Relaxed structures: Sr8PtBi5

One point defect at a time was put into Sr8PtBi5: Sr vacancy (3-fold site); Sr interstitial; Pt interstitial. The perfect cell has 28 atoms. Its lattice was held, and the atoms relaxed.

Sr8PtBi5 (I-4), relaxed in r2SCAN:
{"group": "I-4", "cell": {"a": 10.013, "c": 10.11}, "sites": [["Bi", "2d", 0, 0.5, 0.75], ["Bi", "8g", 0.1277, 0.7524, 0.3696], ["Pt", "2a", 0, 0, 0], ["Sr", "8g", 0.0637, 0.6922, 0.0469], ["Sr", "8g", 0.0771, 0.8235, 0.6928]]}

Sr8PtBi5 (I-4), relaxed in PBEsol:
{"group": "I-4", "cell": {"a": 9.882, "c": 9.967}, "sites": [["Bi", "2d", 0, 0.5, 0.75], ["Bi", "8g", 0.126, 0.7519, 0.3709], ["Pt", "2a", 0, 0, 0], ["Sr", "8g", 0.0649, 0.6924, 0.0466], ["Sr", "8g", 0.0767, 0.8248, 0.6956]]}

A neutral Sr vacancy (3-fold site) in Sr8PtBi5 (I-4), 28-atom cell, relaxed in r2SCAN:
27
Lattice="-10.0131 0 0 0 -10.0131 0 0 0 10.1098" pbc="T T T"
Sr -0.737 -7.01 0.571
Sr -9.461 -3.218 0.617
Bi -7.625 -6.186 1.208
Bi -2.796 -3.673 1.273
Sr -4.443 -6.566 1.937
Bi -5.02 -9.863 2.325
Sr -1.883 -0.78 3.012
Sr -8.2 -9.332 3.196
Bi -1.179 -7.658 3.841
Bi -9.08 -2.494 3.794
Sr -5.546 -2.709 3.883
Sr -1.894 -4.509 4.448
Sr -8.104 -5.66 4.496
Pt -4.978 -5.36 5.303
Sr -4.333 -8.378 5.453
Bi -2.882 -1.548 6.214
Bi -7.49 -8.872 6.488
Sr -9.306 -1.808 6.984
Sr -0.76 -8.256 7.117
Bi -5.786 -1.508 7.258
Bi -9.788 -5.039 7.584
Sr -6.573 -5.772 8.078
Sr -2.954 -4.447 8.134
Bi -3.693 -7.559 8.763
Sr -3.134 -0.696 9.595
Sr -6.894 -9.22 9.741
Pt -10.001 -0.137 9.758

A neutral Sr vacancy (3-fold site) in Sr8PtBi5 (I-4), 28-atom cell, relaxed in PBEsol:
27
Lattice="-9.8815 0 0 0 -9.8815 0 0 0 9.9668" pbc="T T T"
Sr -0.737 -6.924 0.545
Sr -9.328 -3.165 0.608
Bi -7.525 -6.097 1.227
Bi -2.773 -3.628 1.239
Sr -4.37 -6.476 1.95
Bi -4.944 -9.737 2.271
Sr -1.823 -0.755 2.901
Sr -8.1 -9.201 3.13
Bi -1.174 -7.547 3.783
Sr -5.455 -2.699 3.792
Bi -8.96 -2.467 3.766
Sr -1.865 -4.439 4.39
Sr -7.969 -5.599 4.487
Pt -4.863 -5.272 5.285
Sr -4.29 -8.276 5.381
Bi -2.786 -1.502 6.076
Bi -7.425 -8.708 6.39
Sr -9.178 -1.779 6.93
Sr -0.786 -8.183 7.016
Bi -5.693 -1.525 7.103
Bi -9.673 -5 7.494
Sr -6.48 -5.645 8.003
Sr -2.957 -4.386 7.967
Bi -3.683 -7.471 8.656
Sr -3.091 -0.71 9.426
Sr -6.827 -9.12 9.584
Pt -0.004 -0.13 9.669

A neutral Sr interstitial in Sr8PtBi5 (I-4), 28-atom cell, relaxed in r2SCAN:
{"group": "P-4", "cell": {"a": 10.013, "c": 10.11}, "sites": [["Bi", "1a", 0, 0, 0], ["Bi", "1d", 0.5, 0.5, 0.5], ["Bi", "4h", 0.1284, 0.2514, 0.6126], ["Bi", "4h", 0.2389, 0.6355, 0.8931], ["Pt", "2g", 0, 0.5, 0.3314], ["Sr", "1c", 0.5, 0.5, 0], ["Sr", "4h", 0.0613, 0.1838, 0.2983], ["Sr", "4h", 0.0861, 0.3142, 0.9279], ["Sr", "4h", 0.1786, 0.578, 0.5801], ["Sr", "4h", 0.2694, 0.556, 0.2402]]}

A neutral Sr interstitial in Sr8PtBi5 (I-4), 28-atom cell, relaxed in PBEsol:
{"group": "P-4", "cell": {"a": 9.882, "c": 9.967}, "sites": [["Bi", "1a", 0, 0, 0], ["Bi", "1d", 0.5, 0.5, 0.5], ["Bi", "4h", 0.1271, 0.2533, 0.6097], ["Bi", "4h", 0.2372, 0.6361, 0.8953], ["Pt", "2g", 0, 0.5, 0.3411], ["Sr", "1c", 0.5, 0.5, 0], ["Sr", "4h", 0.059, 0.1852, 0.2958], ["Sr", "4h", 0.0876, 0.3158, 0.9268], ["Sr", "4h", 0.1797, 0.5808, 0.5818], ["Sr", "4h", 0.2676, 0.554, 0.241]]}

A neutral Pt interstitial in Sr8PtBi5 (I-4), 28-atom cell, relaxed in r2SCAN:
{"group": "P-4", "cell": {"a": 10.013, "c": 10.11}, "sites": [["Bi", "1a", 0, 0, 0], ["Bi", "1d", 0.5, 0.5, 0.5], ["Bi", "4h", 0.1181, 0.2529, 0.6227], ["Bi", "4h", 0.2574, 0.6209, 0.8994], ["Pt", "1c", 0.5, 0.5, 0], ["Pt", "2g", 0, 0.5, 0.2898], ["Sr", "4h", 0.0596, 0.19, 0.3009], ["Sr", "4h", 0.0766, 0.3191, 0.9432], ["Sr", "4h", 0.1772, 0.575, 0.5674], ["Sr", "4h", 0.2994, 0.5634, 0.2261]]}

A neutral Pt interstitial in Sr8PtBi5 (I-4), 28-atom cell, relaxed in PBEsol:
{"group": "P-4", "cell": {"a": 9.882, "c": 9.967}, "sites": [["Bi", "1a", 0, 0, 0], ["Bi", "1d", 0.5, 0.5, 0.5], ["Bi", "4h", 0.1177, 0.2522, 0.6226], ["Bi", "4h", 0.2568, 0.6202, 0.8971], ["Pt", "1c", 0.5, 0.5, 0], ["Pt", "2g", 0, 0.5, 0.2926], ["Sr", "4h", 0.061, 0.1908, 0.2994], ["Sr", "4h", 0.0767, 0.3209, 0.9447], ["Sr", "4h", 0.1762, 0.5755, 0.5656], ["Sr", "4h", 0.2983, 0.5637, 0.2262]]}
